Computed properties of LuScNb2O8 (P2)

This crystal was modelled from LuScTa2O8 (P2; itself made from LuTaO4 by substitution) by replacing Ta by Nb.

How was it computed?
We optimised the atoms and lattice with plane-wave r2SCAN in VASP, keeping the symmetry. We then ran the hybrid B3LYP (VASP) on the result. For comparison we relaxed it with PBEsol (VASP).

Computing times, on virtual CPUs of a shared AMD EPYC server
Method | k-points | One run
r2SCAN (VASP) | 5×4×5 | 3.4 min on 4 CPUs
PBEsol (VASP) | 5×4×5 | 3 min on 2 CPUs
B3LYP (VASP) | 3×2×3 | 7.3 min on 12 CPUs
One run is the wall time to compute the 12-atom cell from scratch, at fixed geometry with those k-points, plus any analysis of its bands, orbitals and charges, which differs between methods.

Where are the atoms?
The crystal is monoclinic (P2). Its primitive cell in POSCAR format:
LuScNb2O8
1.0
0 -0.2115 4.9329
5.6804 0 0
0 5.1537 0.0038
O Sc Lu Nb
8 1 1 2
Direct
0.7071 0.4048 0.7014
0.2929 0.4048 0.2986
0.2716 0.6 0.7972
0.7284 0.6 0.2028
0.239 0.886 0.3404
0.761 0.886 0.6596
0.7593 0.1057 0.1455
0.2407 0.1057 0.8545
0 0.8065 0
0 0.1992 0.5
0.5 0.3141 0
0.5 0.6871 0.5

What is known of its stability?
At 0 K, the machine-learned potential SevenNet-0 finds no imaginary vibration in a supercell of 48 atoms.

What does the calculation predict?
Band gap (eV): r2SCAN gives 4.01, B3LYP gives 5.37, PBEsol gives 3.55
Formation energy (eV/atom): r2SCAN gives −3.426, PBEsol gives −3.205
Volume per atom (Å³): r2SCAN gives 12.03, PBEsol gives 11.87
Harmonic-mean electron mass (m_e): r2SCAN gives 2.084, PBEsol gives 1.981

In r2SCAN the gap is indirect; the valence edge is mainly O p; the conduction edge is mainly Nb d. mBJ in the program VASP has no result, as it failed a test of convergence.